Relaxed structures: Sc3Ga2N5

Biaxial strain was applied to Sc3Ga2N5 in the (001) plane. Positive strain is tensile. The atoms and the rest of the lattice relaxed, so that the only stress is the imposed one.

Sc3Ga2N5 (I4/mmm), -2.4% biaxial strain in the (001) plane, relaxed in PBE:
{"group": "I4/mmm", "cell": {"a": 3.065, "c": 22.585}, "sites": [["Ga", "4e", 0, 0, 0.4002], ["N", "2b", 0, 0, 0.5], ["N", "4e", 0, 0, 0.0995], ["N", "4e", 0, 0, 0.3011], ["Sc", "2a", 0, 0, 0], ["Sc", "4e", 0, 0, 0.1978]]}

Sc3Ga2N5 (I4/mmm), -1.2% biaxial strain in the (001) plane, relaxed in PBE:
{"group": "I4/mmm", "cell": {"a": 3.103, "c": 22.355}, "sites": [["Ga", "4e", 0, 0, 0.4003], ["N", "2b", 0, 0, 0.5], ["N", "4e", 0, 0, 0.0995], ["N", "4e", 0, 0, 0.3014], ["Sc", "2a", 0, 0, 0], ["Sc", "4e", 0, 0, 0.1977]]}

Sc3Ga2N5 (I4/mmm), +1.2% biaxial strain in the (001) plane, relaxed in PBE:
{"group": "I4/mmm", "cell": {"a": 3.179, "c": 21.93}, "sites": [["Ga", "4e", 0, 0, 0.4004], ["N", "2b", 0, 0, 0.5], ["N", "4e", 0, 0, 0.0994], ["N", "4e", 0, 0, 0.3019], ["Sc", "2a", 0, 0, 0], ["Sc", "4e", 0, 0, 0.1976]]}

Sc3Ga2N5 (I4/mmm), +2.4% biaxial strain in the (001) plane, relaxed in PBE:
{"group": "I4/mmm", "cell": {"a": 3.216, "c": 21.733}, "sites": [["Ga", "4e", 0, 0, 0.4004], ["N", "2b", 0, 0, 0.5], ["N", "4e", 0, 0, 0.0994], ["N", "4e", 0, 0, 0.3022], ["Sc", "2a", 0, 0, 0], ["Sc", "4e", 0, 0, 0.1975]]}

Sc3Ga2N5 (I4/mmm), +2.4% biaxial strain in the (001) plane, other dimensions held, relaxed in PBE:
{"group": "I4/mmm", "cell": {"a": 3.216, "c": 22.137}, "sites": [["Ga", "4e", 0, 0, 0.4003], ["N", "2b", 0, 0, 0.5], ["N", "4e", 0, 0, 0.0994], ["N", "4e", 0, 0, 0.3021], ["Sc", "2a", 0, 0, 0], ["Sc", "4e", 0, 0, 0.1973]]}
